Relaxed structures: Sr2Ga2Al

In Sr2Ga2Al, one Ga atom in 12 (9-fold site) was replaced by Cu or Ge. All runs used one cell of 30 atoms, in which the atoms and the lattice relaxed.

Sr2Ga2Al (C2/m), relaxed in r2SCAN:
{"group": "C2/m", "cell": {"a": 11.558, "b": 4.619, "c": 11.482, "beta": 119.06}, "sites": [["Al", "4i", 0.218, 0.5, 0.3545], ["Ga", "4i", 0.0099, 0.5, 0.8856], ["Ga", "4i", 0.1445, 0.5, 0.5525], ["Sr", "4i", 0.0036, 0, 0.3312], ["Sr", "4i", 0.1907, 0, 0.1086]]}

Sr2Ga2Al (C2/m), relaxed in HSE06:
{"group": "C2/m", "cell": {"a": 11.616, "b": 4.612, "c": 11.555, "beta": 118.89}, "sites": [["Al", "4i", 0.2182, 0.5, 0.3547], ["Ga", "4i", 0.0099, 0.5, 0.8847], ["Ga", "4i", 0.1442, 0.5, 0.5521], ["Sr", "4i", 0.0042, 0, 0.332], ["Sr", "4i", 0.1917, 0, 0.1096]]}

Sr2Ga2Al (C2/m), relaxed in HSE03:
{"group": "C2/m", "cell": {"a": 11.621, "b": 4.624, "c": 11.557, "beta": 118.91}, "sites": [["Al", "4i", 0.2182, 0.5, 0.3545], ["Ga", "4i", 0.01, 0.5, 0.8848], ["Ga", "4i", 0.1445, 0.5, 0.5523], ["Sr", "4i", 0.0042, 0, 0.3319], ["Sr", "4i", 0.1916, 0, 0.1095]]}

Cu substituting for Ga (9-fold site) in Sr2Ga2Al (C2/m), 1 in 12, relaxed in r2SCAN:
30
Lattice="5.7088 -6.9977 -0.0197 -5.7088 -6.9977 0.0197 5.4982 0 -10.019" pbc="T T T"
Ga 4.753 -11.646 -8.879
Sr 7.084 -9.341 -8.932
Sr 1.367 -6.998 -8.927
Cu 5.081 -6.998 -8.86
Sr 7.084 -4.654 -8.932
Ga 4.753 -2.349 -8.879
Sr 3.759 -9.336 -6.691
Sr -1.973 -6.998 -6.691
Sr 3.759 -4.66 -6.691
Al 0.348 -9.323 -6.468
Al 6.033 -6.998 -6.467
Al 0.348 -4.672 -6.468
Ga 1.396 -11.668 -5.52
Ga 1.431 -6.998 -5.543
Ga 1.396 -2.328 -5.52
Ga 4.092 -11.665 -4.502
Ga 4.062 -6.998 -4.466
Ga 4.092 -2.331 -4.502
Al 5.143 -9.318 -3.557
Al -0.544 -6.998 -3.564
Al 5.143 -4.677 -3.557
Sr 1.731 -9.352 -3.331
Sr 7.469 -6.998 -3.327
Sr 1.731 -4.643 -3.331
Ga 0.725 -11.694 -1.132
Sr -1.59 -9.356 -1.104
Ga 0.589 -6.998 -1.13
Sr 4.073 -6.998 -1.075
Sr -1.59 -4.639 -1.104
Ga 0.725 -2.301 -1.132

Cu substituting for Ga (9-fold site) in Sr2Ga2Al (C2/m), 1 in 12, relaxed in PBEsol:
30
Lattice="5.6352 -6.9364 -0.0226 -5.6352 -6.9364 0.0226 5.4327 0 -9.9108" pbc="T T T"
Ga 4.703 -11.556 -8.777
Sr 7.003 -9.246 -8.837
Sr 1.391 -6.936 -8.827
Cu 4.978 -6.936 -8.76
Sr 7.003 -4.627 -8.837
Ga 4.703 -2.316 -8.777
Sr 3.716 -9.246 -6.635
Sr -1.939 -6.936 -6.62
Sr 3.716 -4.627 -6.635
Al 0.355 -9.244 -6.385
Al 5.966 -6.936 -6.395
Al 0.355 -4.629 -6.385
Ga 1.407 -11.564 -5.463
Ga 1.43 -6.936 -5.483
Ga 1.407 -2.309 -5.463
Ga 4.015 -11.559 -4.451
Ga 4.015 -2.314 -4.451
Ga 3.997 -6.936 -4.418
Al 5.073 -9.24 -3.533
Al -0.548 -6.936 -3.535
Al 5.073 -4.632 -3.533
Sr 1.712 -9.263 -3.285
Sr 7.371 -6.936 -3.29
Sr 1.712 -4.61 -3.285
Ga 0.717 -11.587 -1.126
Sr -1.582 -9.268 -1.081
Ga 0.591 -6.936 -1.118
Sr 4.017 -6.936 -1.072
Sr -1.582 -4.605 -1.081
Ga 0.717 -2.286 -1.126

Cu substituting for Ga (9-fold site) in Sr2Ga2Al (C2/m), 1 in 12, relaxed in HSE06:
30
Lattice="5.7317 -7.0183 -0.0141 -5.7317 -7.0183 0.0141 5.5103 0 -10.0713" pbc="T T T"
Sr 7.111 -9.37 -8.976
Sr 1.346 -7.018 -8.974
Sr 7.111 -4.667 -8.976
Ga 4.758 -11.669 -8.923
Cu 5.083 -7.018 -8.896
Ga 4.758 -2.367 -8.923
Sr 3.775 -9.368 -6.715
Sr -1.98 -7.018 -6.73
Sr 3.775 -4.669 -6.715
Al 0.347 -9.353 -6.502
Al 6.059 -7.018 -6.47
Al 0.347 -4.684 -6.502
Ga 1.439 -7.018 -5.574
Ga 1.408 -11.704 -5.546
Ga 1.408 -2.332 -5.546
Ga 4.098 -11.701 -4.529
Ga 4.064 -7.018 -4.485
Ga 4.098 -2.335 -4.529
Al 5.16 -9.346 -3.579
Al -0.554 -7.018 -3.592
Al 5.16 -4.691 -3.579
Sr 1.728 -9.383 -3.355
Sr 1.728 -4.654 -3.355
Sr 7.494 -7.018 -3.333
Ga 0.601 -7.018 -1.158
Ga 0.726 -11.727 -1.138
Sr -1.6 -9.386 -1.125
Sr 4.08 -7.018 -1.078
Sr -1.6 -4.651 -1.125
Ga 0.726 -2.309 -1.138

Cu substituting for Ga (9-fold site) in Sr2Ga2Al (C2/m), 1 in 12, relaxed in HSE03:
30
Lattice="5.7411 -7.0217 -0.0131 -5.7411 -7.0217 0.0131 5.5175 0 -10.0771" pbc="T T T"
Sr 7.12 -9.373 -8.981
Sr 1.352 -7.022 -8.98
Sr 7.12 -4.671 -8.981
Ga 4.764 -11.679 -8.925
Cu 5.079 -7.022 -8.901
Ga 4.764 -2.364 -8.925
Sr 3.777 -9.37 -6.721
Sr -1.987 -7.022 -6.733
Sr 3.777 -4.674 -6.721
Al 0.347 -9.358 -6.508
Al 6.068 -7.022 -6.481
Al 0.347 -4.686 -6.508
Ga 1.405 -11.709 -5.552
Ga 1.435 -7.022 -5.579
Ga 1.405 -2.334 -5.552
Ga 4.108 -11.706 -4.529
Ga 4.077 -7.022 -4.487
Ga 4.108 -2.337 -4.529
Al 5.167 -9.351 -3.578
Al -0.558 -7.022 -3.59
Al 5.167 -4.692 -3.578
Sr 1.734 -9.385 -3.356
Sr 1.734 -4.659 -3.356
Sr 7.506 -7.022 -3.337
Ga 0.607 -7.022 -1.159
Ga 0.729 -11.729 -1.142
Sr -1.604 -9.388 -1.122
Sr 4.092 -7.022 -1.08
Sr -1.604 -4.656 -1.122
Ga 0.729 -2.314 -1.142

Ge substituting for Ga (9-fold site) in Sr2Ga2Al (C2/m), 1 in 12, relaxed in r2SCAN:
30
Lattice="5.7445 -6.9839 -0.0154 -5.7445 -6.9839 0.0154 5.5252 0 -9.9737" pbc="T T T"
Ga 4.798 -11.663 -8.853
Sr 7.099 -9.29 -8.896
Sr 1.405 -6.984 -8.88
Sr 7.099 -4.678 -8.896
Ga 4.798 -2.304 -8.853
Ge 4.786 -6.984 -8.831
Sr 3.755 -9.321 -6.701
Sr -1.978 -6.984 -6.659
Sr 3.755 -4.647 -6.701
Al 0.33 -9.309 -6.445
Al 6.046 -6.984 -6.449
Al 0.33 -4.659 -6.445
Ga 1.389 -11.64 -5.518
Ga 1.407 -6.984 -5.489
Ga 1.389 -2.328 -5.518
Ga 4.123 -11.641 -4.469
Ga 4.108 -6.984 -4.48
Ga 4.123 -2.326 -4.469
Al 5.192 -9.311 -3.54
Al -0.557 -6.984 -3.515
Al 5.192 -4.657 -3.54
Sr 1.771 -9.333 -3.301
Sr 7.518 -6.984 -3.309
Sr 1.771 -4.635 -3.301
Ga 0.741 -11.632 -1.114
Ga 0.755 -6.984 -1.136
Sr 4.16 -6.984 -1.092
Ga 0.741 -2.335 -1.114
Sr -1.584 -9.309 -1.045
Sr -1.584 -4.659 -1.045

Ge substituting for Ga (9-fold site) in Sr2Ga2Al (C2/m), 1 in 12, relaxed in PBEsol:
30
Lattice="5.6635 -6.9346 -0.0239 -5.6635 -6.9346 0.0239 5.4622 0 -9.8736" pbc="T T T"
Ga 4.745 -11.58 -8.754
Sr 7.024 -9.226 -8.81
Sr 1.409 -6.935 -8.784
Sr 7.024 -4.643 -8.81
Ga 4.745 -2.289 -8.754
Ge 4.728 -6.935 -8.738
Sr 3.716 -9.25 -6.639
Sr -1.935 -6.935 -6.588
Sr 3.716 -4.62 -6.639
Al 0.344 -9.244 -6.359
Al 5.985 -6.935 -6.378
Al 0.344 -4.625 -6.359
Ga 1.412 -11.556 -5.461
Ga 1.412 -2.314 -5.461
Ga 1.421 -6.935 -5.433
Ga 4.038 -11.559 -4.426
Ga 4.034 -6.935 -4.436
Ga 4.038 -2.311 -4.426
Al 5.115 -9.247 -3.525
Al -0.556 -6.935 -3.488
Al 5.115 -4.622 -3.525
Sr 1.746 -9.26 -3.258
Sr 7.409 -6.935 -3.282
Sr 1.746 -4.609 -3.258
Ga 0.73 -11.552 -1.115
Ga 0.747 -6.935 -1.124
Sr 4.093 -6.935 -1.09
Ga 0.73 -2.317 -1.115
Sr -1.572 -9.242 -1.033
Sr -1.572 -4.628 -1.033

Ge substituting for Ga (9-fold site) in Sr2Ga2Al (C2/m), 1 in 12, relaxed in HSE06:
30
Lattice="5.7614 -6.9995 -0.0112 -5.7614 -6.9995 0.0112 5.5339 0 -10.0204" pbc="T T T"
Ga 4.805 -11.697 -8.893
Sr 7.117 -9.309 -8.928
Sr 1.417 -6.999 -8.92
Ge 4.799 -6.999 -8.871
Sr 7.117 -4.69 -8.928
Ga 4.805 -2.302 -8.893
Sr 3.773 -9.34 -6.733
Sr -1.979 -6.999 -6.691
Sr 3.773 -4.659 -6.733
Al 0.332 -9.328 -6.477
Al 6.063 -6.999 -6.483
Al 0.332 -4.671 -6.477
Ga 1.395 -11.667 -5.541
Ga 1.412 -6.999 -5.511
Ga 1.395 -2.332 -5.541
Ga 4.124 -11.667 -4.494
Ga 4.114 -6.999 -4.506
Ga 4.124 -2.332 -4.494
Al 5.199 -9.333 -3.555
Al 5.199 -4.666 -3.555
Al -0.569 -6.999 -3.534
Sr 1.765 -9.354 -3.321
Sr 7.527 -6.999 -3.321
Sr 1.765 -4.644 -3.321
Ga 0.744 -11.651 -1.12
Sr -1.599 -9.332 -1.052
Ga 0.751 -6.999 -1.137
Sr 4.166 -6.999 -1.102
Sr -1.599 -4.667 -1.052
Ga 0.744 -2.348 -1.12

Ge substituting for Ga (9-fold site) in Sr2Ga2Al (C2/m), 1 in 12, relaxed in HSE03:
30
Lattice="5.7663 -7.0091 -0.0114 -5.7663 -7.0091 0.0114 5.5391 0 -10.0269" pbc="T T T"
Ga 4.808 -11.712 -8.896
Sr 7.123 -9.322 -8.935
Sr 1.417 -7.009 -8.926
Ge 4.802 -7.009 -8.875
Sr 7.123 -4.696 -8.935
Ga 4.808 -2.306 -8.896
Sr 3.775 -9.352 -6.737
Sr -1.982 -7.009 -6.694
Sr 3.775 -4.666 -6.737
Al 0.333 -9.341 -6.482
Al 6.069 -7.009 -6.49
Al 0.333 -4.677 -6.482
Ga 1.394 -11.682 -5.546
Ga 1.411 -7.009 -5.516
Ga 1.394 -2.336 -5.546
Ga 4.13 -11.683 -4.495
Ga 4.12 -7.009 -4.508
Ga 4.13 -2.335 -4.495
Al 5.204 -9.345 -3.556
Al 5.204 -4.673 -3.556
Al -0.569 -7.009 -3.534
Sr 1.767 -9.366 -3.322
Sr 7.535 -7.009 -3.325
Sr 1.767 -4.652 -3.322
Ga 0.745 -11.67 -1.124
Sr -1.599 -9.343 -1.053
Ga 0.754 -7.009 -1.139
Sr 4.169 -7.009 -1.102
Sr -1.599 -4.675 -1.053
Ga 0.745 -2.348 -1.124
